Relaxed structures: ZrTiO4

In ZrTiO4, every Ti atom was replaced by Si, Nb or Hf. Each began in the structure of ZrTiO4, and the atoms and the lattice relaxed within its symmetry.

ZrTiO4 (P21212), relaxed in r2SCAN (VASP):
{"group": "P2_12_12", "cell": {"a": 4.742, "b": 5.106, "c": 5.651}, "sites": [["O", "4c", 0.2169, 0.8394, 0.3509], ["O", "4c", 0.2376, 0.3229, 0.1254], ["Ti", "2a", 0, 0, 0.0707], ["Zr", "2b", 0, 0.5, 0.4224]]}

ZrSiO4 (P21212), unstable to distortion according to a learned potential, relaxed in r2SCAN (VASP):
{"group": "P2_12_12", "cell": {"a": 4.502, "b": 4.955, "c": 5.409}, "sites": [["O", "4c", 0.2037, 0.8523, 0.328], ["O", "4c", 0.2374, 0.8258, 0.8773], ["Si", "2a", 0, 0, 0.0768], ["Zr", "2b", 0, 0.5, 0.4151]]}

ZrSiO4 (P21212), unstable to distortion according to a learned potential, relaxed in PBE (VASP):
{"group": "P2_12_12", "cell": {"a": 4.539, "b": 4.996, "c": 5.447}, "sites": [["O", "4c", 0.2034, 0.8515, 0.329], ["O", "4c", 0.238, 0.8268, 0.8766], ["Si", "2a", 0, 0, 0.0767], ["Zr", "2b", 0, 0.5, 0.415]]}

ZrNbO4 (P21212), relaxed in PBE (VASP):
{"group": "P2_12_12", "cell": {"a": 4.871, "b": 5.307, "c": 5.777}, "sites": [["Nb", "2a", 0, 0, 0.0869], ["O", "4c", 0.2206, 0.8371, 0.3686], ["O", "4c", 0.2274, 0.3294, 0.1134], ["Zr", "2b", 0, 0.5, 0.4126]]}

ZrNbO4 (P21212), held on the lattice of ZrTiO4, relaxed in r2SCAN (VASP):
{"group": "P2_12_12", "cell": {"a": 4.742, "b": 5.106, "c": 5.651}, "sites": [["Nb", "2a", 0, 0, 0.0741], ["O", "4c", 0.2251, 0.8289, 0.3513], ["O", "4c", 0.2382, 0.3272, 0.1379], ["Zr", "2b", 0, 0.5, 0.4297]]}

ZrNbO4 (P21212), held on the lattice of ZrTiO4, relaxed in PBE (VASP):
{"group": "P2_12_12", "cell": {"a": 4.766, "b": 5.132, "c": 5.704}, "sites": [["Nb", "2a", 0, 0, 0.0816], ["O", "4c", 0.2274, 0.8334, 0.3566], ["O", "4c", 0.2356, 0.3291, 0.1281], ["Zr", "2b", 0, 0.5, 0.4199]]}
